Relaxed structures: GaP

The amount of Se in GaP was varied, by putting it in place of one P atom in cells of 32, 16 and 8 atoms. In each cell the atoms and the lattice relaxed.

Se substituting for P in GaP (F-43m), 6.25% Se, relaxed in PBE (VASP):
{"group": "I-43m", "cell": {"a": 11.075}, "sites": [["Ga", "8c", 0.1337, 0.1337, 0.1337], ["Ga", "24g", 0.1243, 0.1243, 0.6244], ["P", "6b", 0, 0, 0.5], ["P", "24g", 0.001, 0.2512, 0.7488], ["Se", "2a", 0, 0, 0]]}

Se substituting for P in GaP (F-43m), 12.5% Se, relaxed in PBE (VASP):
{"group": "F-43m", "cell": {"a": 11.12}, "sites": [["Ga", "16e", 0.1171, 0.1171, 0.6171], ["Ga", "16e", 0.1258, 0.1258, 0.1258], ["P", "4c", 0.25, 0.25, 0.25], ["P", "24f", 0, 0, 0.2487], ["Se", "4d", 0.25, 0.25, 0.75]]}

Se substituting for P in GaP (F-43m), 25% Se, relaxed in PBE (VASP):
{"group": "P-43m", "cell": {"a": 5.608}, "sites": [["Ga", "4e", 0.2662, 0.2662, 0.7338], ["P", "3c", 0, 0.5, 0.5], ["Se", "1a", 0, 0, 0]]}
